Orthorhombic GdPd2Sn3 from first principles

The starting structure is that of CePd2Sn3 (Pbcm), with Ce replaced by Gd.

VASP relaxed the atoms and the lattice in PBE+U, with PBE PAW potentials (Pd, Sn_d, Gd), a 520 eV cutoff, Gaussian smearing of 0.1 eV, U = 6 eV on Gd f and 2×4×4 k-points along the computed cell's own vectors. The spins are collinear and spin–orbit coupling is left out, so no moment has an orbital part. An atom's moment is the part within a sphere round it, so the atoms' moments needn't add up to the cell's. In a test, a search of spin orders like the one below ended with antiparallel spins for three in four known antiferromagnets, and with parallel ones for seven in eight ferromagnets.

Computing times, on virtual CPUs of a shared Intel Xeon server
Method | k-points | Work | Runs | Total CPU time
PBE+U (VASP) | 2×4×4 | 1 cell of 24 atoms, relaxed | 7 | 41 h
A total includes any relaxation, mostly from another method's geometry, and further runs for band edges, spin states, other properties or references, whose cells and meshes can differ.

The PBE+U formation energy is against the pure elements, each relaxed by the same method, and has no fitted corrections. In a test on known compounds, such values lay typically 0.05 eV per atom from measured enthalpies, and over 0.18 in one case of ten. It doesn't show whether the crystal is stable against other compounds.

Property | Method and value
Net spin moment of the 24-atom cell | PBE+U gives 0.00 μB
Formation energy | PBE+U gives −0.635 eV/atom
Volume | PBE+U gives 22.55 Å³ per atom

In PBE+U the state given has antiparallel spins that cancel, and no gap or one of under 0.1 eV. Its spins started with sizes of 7 μB on Gd. The crystal was first relaxed from a start with parallel spins, and two other patterns of signs were then tried at that geometry. The lower lay 6 meV per atom of Gd below the first state, so it was relaxed in its turn and is the one given. The first had parallel spins, with a net moment of 28.75 μB for this cell. So small a difference leaves the true order open. The relaxation kept the symmetry of the atoms and their starting spins. Any distortions of under 0.02 Å were then averaged out.

The crystal is orthorhombic (Pbcm). Its 24-atom cell in fractional coordinates:
a, b, c = 13.989, 6.292, 6.149 Å; α, β, γ = 90°, 90°, 90°
Pd 0.1162 0.4799 0.75
Pd 0.8838 0.5201 0.25
Pd 0.1162 0.0201 0.25
Pd 0.8838 0.9799 0.75
Pd 0.4047 0.75 0.5
Pd 0.5953 0.25 0
Pd 0.5953 0.25 0.5
Pd 0.4047 0.75 0
Sn 0.3028 0.4766 0.75
Sn 0.6972 0.5234 0.25
Sn 0.3028 0.0234 0.25
Sn 0.6972 0.9766 0.75
Sn 0.5609 0.6071 0.75
Sn 0.4391 0.3929 0.25
Sn 0.5609 0.8929 0.25
Sn 0.4391 0.1071 0.75
Sn 0.0065 0.75 0.5
Sn 0.9935 0.25 0
Sn 0.9935 0.25 0.5
Sn 0.0065 0.75 0
Gd 0.2034 0.9803 0.75
Gd 0.7966 0.0197 0.25
Gd 0.2034 0.5197 0.25
Gd 0.7966 0.4803 0.75

Spin moments in μB, in the same order of atoms:
PBE+U: 0.00 0.00 0.00 0.00 0.00 0.00 0.00 0.00 0.00 0.00 0.00 0.00 0.00 0.00 0.00 0.00 0.00 0.00 0.00 0.00 6.94 −6.94 −6.94 6.94